Relaxed structures: GeO2

Films of GeO2 with (100) faces were cut to different thicknesses. Each has the bulk's composition, and bare surfaces. The in-plane lattice was held at the bulk's, and all atoms relaxed.

The (100) surface of GeO2 (P42/mnm), 4.4 Å film, relaxed in PBEsol (Quantum ESPRESSO):
6
Lattice="4.4304 0 0 0 2.8857 0 0 0 16.9284" pbc="T T F"
O 2.976 0 6.409
Ge 2.426 1.443 7.372
O 1.243 0 8.049
O 3.459 1.443 8.879
Ge 0.211 0 9.556
O 0.761 1.443 10.519
